Relaxed structures: VNbO4

Films of VNbO4 were cut with (010) or (100) faces. Each has the bulk's composition, and bare surfaces. Indices refer to the conventional cell of the ordered crystal (Cmm2). On the tetragonal axes of the simpler crystal in which V and Nb aren't told apart, (010) is of the type {110} and (100) is of the type {110}. The in-plane lattice was held at the bulk's, and all atoms relaxed.

VNbO4 (Cmm2), spin-polarized, relaxed in PBEsol:
{"group": "Cmm2", "cell": {"a": 6.569, "b": 6.66, "c": 2.952}, "sites": [["Nb", "2a", 0, 0, 0.0123], ["O", "4d", 0.1966, 0.5, 0.0278], ["O", "4e", 0, 0.2044, 0.5305], ["V", "2b", 0, 0.5, 0.5145]]}

VNbO4 (Cmm2), spin-polarized, relaxed in r2SCAN:
{"group": "Cmm2", "cell": {"a": 6.458, "b": 6.632, "c": 3.102}, "sites": [["Nb", "2a", 0, 0, 0.9726], ["O", "4d", 0.1994, 0.5, 0.0427], ["O", "4e", 0, 0.199, 0.5304], ["V", "2b", 0, 0.5, 0.5246]]}

The (010) surface of VNbO4 (Cmm2), 10.0 Å film, spin-polarized, relaxed in PBEsol:
18
Lattice="6.5684 0 0 0 2.9528 0 0 0 22.3851" pbc="T T F"
O 3.284 1.547 6.561
O 1.243 0.071 7.685
O 5.326 0.071 7.685
Nb 3.284 0.07 7.754
V 0 1.547 7.97
O 3.284 1.547 9.17
O 0 1.547 9.76
Nb 0 0.071 11.193
O 1.982 0.07 11.193
O 4.586 0.07 11.193
V 3.284 1.547 11.193
O 0 1.547 12.625
O 3.284 1.547 13.215
V 0 1.547 14.415
Nb 3.284 0.07 14.631
O 1.243 0.071 14.7
O 5.326 0.071 14.7
O 3.284 1.547 15.824

The (010) surface of VNbO4 (Cmm2), 10.0 Å film, spin-polarized, relaxed in r2SCAN:
18
Lattice="6.5463 0 0 0 3.0279 0 0 0 22.3851" pbc="T T F"
O 3.273 1.615 6.593
O 1.257 0.056 7.741
O 5.29 0.056 7.741
Nb 3.273 0.158 7.759
V 0 1.578 7.982
O 3.273 1.556 9.188
O 0 1.583 9.831
O 1.95 0.034 11.193
O 4.596 0.034 11.193
Nb 0 0.088 11.193
V 3.273 1.568 11.193
O 0 1.583 12.554
O 3.273 1.556 13.198
V 0 1.578 14.403
O 1.257 0.056 14.644
O 5.29 0.056 14.644
Nb 3.273 0.158 14.626
O 3.273 1.615 15.793

The (100) surface of VNbO4 (Cmm2), 9.9 Å film, spin-polarized, relaxed in PBEsol:
18
Lattice="2.9528 0 0 0 6.6593 0 0 0 22.1519" pbc="T T F"
O 0.234 0 6.526
V 1.806 0 7.521
O 1.577 2.003 7.507
O 1.577 4.656 7.507
Nb 0.113 3.33 7.911
O 2.768 0 9.083
O 0.034 3.33 9.744
Nb 2.921 0 11.076
O 1.376 1.387 11.076
V 1.524 3.33 11.076
O 1.376 5.272 11.076
O 0.034 3.33 12.408
O 2.768 0 13.069
Nb 0.113 3.33 14.241
V 1.806 0 14.631
O 1.577 2.003 14.645
O 1.577 4.656 14.645
O 0.234 0 15.625
